Relaxed structures: NbWMn4

One point defect at a time was put into NbWMn4: W-on-Mn antisite; Nb-on-W antisite; N interstitial. The perfect cell has 24 atoms. Its lattice was held, and the atoms relaxed.

NbWMn4 (F-43m), spin-polarized, relaxed in r2SCAN:
{"group": "F-43m", "cell": {"a": 6.814}, "sites": [["Mn", "16e", 0.1248, 0.1248, 0.3752], ["Nb", "4a", 0, 0, 0], ["W", "4d", 0.25, 0.25, 0.75]]}

A neutral W-on-Mn antisite in NbWMn4 (F-43m), 24-atom cell, spin-polarized, relaxed in r2SCAN:
{"group": "R3m", "cell": {"a": 9.636, "c": 11.802}, "sites": [["Mn", "9b", 0.0005, 0.5003, 0.6246], ["Mn", "9b", 0.0848, 0.1696, 0.7937], ["Mn", "9b", 0.1695, 0.0847, 0.456], ["Mn", "18c", 0.084, 0.4168, 0.7917], ["Nb", "3a", 0, 0, 0.0006], ["Nb", "9b", 0.0065, 0.5033, 0.0004], ["W", "3a", 0, 0, 0.2482], ["W", "3a", 0, 0, 0.6248], ["W", "9b", 0.1696, 0.3392, 0.5841]]}

A neutral W-on-Mn antisite in NbWMn4 (F-43m), 24-atom cell, spin-polarized, relaxed in PBEsol:
{"group": "R3m", "cell": {"a": 9.432, "c": 11.552}, "sites": [["Mn", "9b", 0.0002, 0.5001, 0.6247], ["Mn", "9b", 0.0849, 0.1699, 0.7965], ["Mn", "9b", 0.1724, 0.0862, 0.4524], ["Mn", "18c", 0.0005, 0.25, 0.125], ["Nb", "3a", 0, 0, 0.0017], ["Nb", "9b", 0.0043, 0.5022, 0.0004], ["W", "3a", 0, 0, 0.2485], ["W", "3a", 0, 0, 0.6239], ["W", "9b", 0.1688, 0.3377, 0.5846]]}

A neutral Nb-on-W antisite in NbWMn4 (F-43m), 24-atom cell, spin-polarized, relaxed in r2SCAN:
{"group": "P-43m", "cell": {"a": 6.814}, "sites": [["Mn", "4e", 0.1252, 0.1252, 0.1252], ["Mn", "12i", 0.1227, 0.3737, 0.3737], ["Nb", "1b", 0.5, 0.5, 0.5], ["Nb", "4e", 0.2485, 0.2485, 0.7515], ["W", "3d", 0, 0, 0.5]]}

A neutral Nb-on-W antisite in NbWMn4 (F-43m), 24-atom cell, spin-polarized, relaxed in PBEsol:
{"group": "P-43m", "cell": {"a": 6.669}, "sites": [["Mn", "4e", 0.1245, 0.1245, 0.1245], ["Mn", "12i", 0.1224, 0.374, 0.374], ["Nb", "1b", 0.5, 0.5, 0.5], ["Nb", "4e", 0.2488, 0.2488, 0.7512], ["W", "3d", 0, 0, 0.5]]}

A neutral N interstitial in NbWMn4 (F-43m), 24-atom cell, spin-polarized, relaxed in r2SCAN:
25
Lattice="6.8138 0 0 0 6.8138 0 0 0 6.8138" pbc="T T T"
Nb 0.056 0.105 0.056
Mn 2.566 0.849 0.848
Mn 0.844 2.57 0.844
Mn 4.282 6.004 0.834
Mn 5.971 4.262 0.874
W 5.088 1.712 1.711
W 1.659 5.147 1.659
Mn 4.147 4.216 2.314
Mn 2.526 2.507 2.526
Mn 0.848 0.849 2.566
Mn 5.972 5.965 2.552
Nb 6.799 3.383 3.37
Nb 3.443 6.796 3.443
N 4.034 4.727 4.034
Mn 2.314 4.216 4.147
Mn 4.243 2.689 4.243
Mn 5.965 0.92 4.253
Mn 0.834 6.004 4.282
W 1.711 1.712 5.088
W 5.343 5.257 5.343
Mn 4.253 0.92 5.965
Mn 5.975 2.595 5.975
Mn 0.874 4.262 5.971
Mn 2.552 5.965 5.972
Nb 3.37 3.383 6.799

A neutral N interstitial in NbWMn4 (F-43m), 24-atom cell, spin-polarized, relaxed in PBEsol:
25
Lattice="6.6693 0 0 0 6.6693 0 0 0 6.6693" pbc="T T T"
Nb 0.06 0.124 0.06
Mn 2.53 0.857 0.85
Mn 0.835 2.533 0.835
Mn 4.179 5.903 0.814
Mn 5.865 4.177 0.862
W 1.637 5.043 1.637
W 4.97 1.681 1.686
Mn 4.097 4.129 2.22
Mn 0.85 0.857 2.53
Mn 2.464 2.443 2.464
Mn 5.86 5.877 2.465
Nb 6.614 3.347 3.312
Nb 3.384 6.594 3.384
N 3.949 4.511 3.949
Mn 2.22 4.129 4.097
Mn 5.81 0.872 4.175
Mn 4.153 2.602 4.153
Mn 0.814 5.903 4.179
W 1.686 1.681 4.97
W 5.228 5.14 5.228
Mn 4.175 0.872 5.81
Mn 5.835 2.498 5.835
Mn 0.862 4.177 5.865
Mn 2.465 5.877 5.86
Nb 3.312 3.347 6.614
